Computed properties of Y2La2ON3 (Pm)

This crystal was derived from GdLaO2 (R-3m) by replacing 75% of the O by N in an ordered pattern, then replacing Gd by Y.

Our DFT code relaxed the cell in PBEsol, with our DFT code's soft PAW datasets, plane waves to 420 eV, Gaussian smearing of 0.1 eV. A copy was also relaxed with the machine-learned potential SevenNet-l3i5, r2SCAN (our DFT code) and BEEF-vdW (VASP).

Computing times, on virtual CPUs of a shared AMD EPYC server
Method | k-points | One run
PBEsol (our DFT code) | 10×6×6 | 57 s on 1 CPU
BEEF-vdW (VASP) | 10×6×6 | not given
r2SCAN (our DFT code) | 10×6×6 | 75 s on 1 CPU
HSE06 (our DFT code) | 8×5×5 | 2.3 min on 2 CPUs
SevenNet-l3i5 | n/a | under 1 s on 1 CPU
One run is the wall time to compute the 8-atom cell from scratch, at fixed geometry with those k-points, plus any analysis of its bands, orbitals and charges, which differs between methods.

BEEF-vdW is a GGA with nonlocal correlation for dispersion forces, fitted with surface chemistry in mind. The density of states is a broadened average over interpolated bands, and can be 20% or more from the value at the Fermi level itself.

The crystal is monoclinic, Pm (No. 6), with a = 6.109 Å, b = 3.527 Å, c = 6.193 Å, β = 109.1°. Its sites are N 1a (0.757, 0, 0.272), 1b (0.256, 1/2, 0.267), 1a (0.246, 0, 0.735); O 1b (0.740, 1/2, 0.723); La 1a (0.003, 0, 0.005), 1b (0.501, 1/2, 0.002); Y 1b (0.002, 1/2, 0.500), 1a (0.495, 0, 0.495).

Property | PBEsol | SevenNet-l3i5 | r2SCAN | BEEF-vdW
Formation energy (eV/atom) | −2.001 | −1.915 | −2.127 | −1.920
Volume per atom (Å³) | 15.76 | 16.35 | 16.18 | 16.41
Bulk modulus (GPa) | 150 | 141 | 147 | n/a
Density of states at E_F (states/eV per atom) | 0.18 | n/a | 0.18 | 0.20
Shear modulus (GPa) | 91 | 68 | 89 | n/a
Debye temperature from elasticity (K) | 483 | 422 | 481 | n/a
Highest phonon at Γ (cm⁻¹) | 494 | 460 | 501 | n/a

It has no band gap in PBEsol, and the states at the Fermi level are mainly La d and Y d. It has none in HSE06 either.

At 0 K, PBEsol finds no imaginary vibration at the zone centre.